Orthorhombic SrZn2Si2 from first principles

The starting structure is that of SrAl4 (I4/mmm), with Al replaced by equal parts of Zn and Si in one ordered arrangement.

VASP relaxed the cell in PBE, with PBE PAW potentials (Si, Zn, Sr_sv), a 450 eV cutoff, Gaussian smearing of 0.1 eV. A copy was also relaxed with the machine-learned potential MACE-MPA-0.

Computing times, on virtual CPUs of a shared server
Method | k-points | One run
PBE (VASP) | 9×9×9 | 2.2 min on 1 CPU
MACE-MPA-0 | n/a | under 1 s on 1 CPU
One run is the wall time to compute the 5-atom cell from scratch, at fixed geometry with those k-points, plus any analysis of its bands, orbitals and charges, which differs between methods.

The density of states is a broadened average over interpolated bands, and can be 20% or more from the value at the Fermi level itself.

Property | PBE | MACE-MPA-0
Formation energy (eV/atom) | −0.233 | −0.235
Volume per atom (Å³) | 19.58 | 19.72
Bulk modulus (GPa) | n/a | 57
Density of states at E_F (states/eV per atom) | 0.25 | n/a
Highest phonon at Γ (cm⁻¹) | 320 | 290

It has no band gap in PBE, and the states at the Fermi level are mainly Si p and Zn p.

At 0 K, PBE finds no imaginary vibration at the zone centre.

data_SrZn2Si2
_symmetry_space_group_name_H-M 'Imm2'
_symmetry_Int_Tables_number 44
_cell_length_a 4.268
_cell_length_b 4.426
_cell_length_c 10.369
_cell_angle_alpha 90
_cell_angle_beta 90
_cell_angle_gamma 90
loop_
_atom_site_label
_atom_site_fract_x
_atom_site_fract_y
_atom_site_fract_z
Si1 0.5 0 0.2442
Si2 0 0 0.6205
Zn1 0 0.5 0.2527
Zn2 0 0 0.3809
Sr1 0 0 0.0016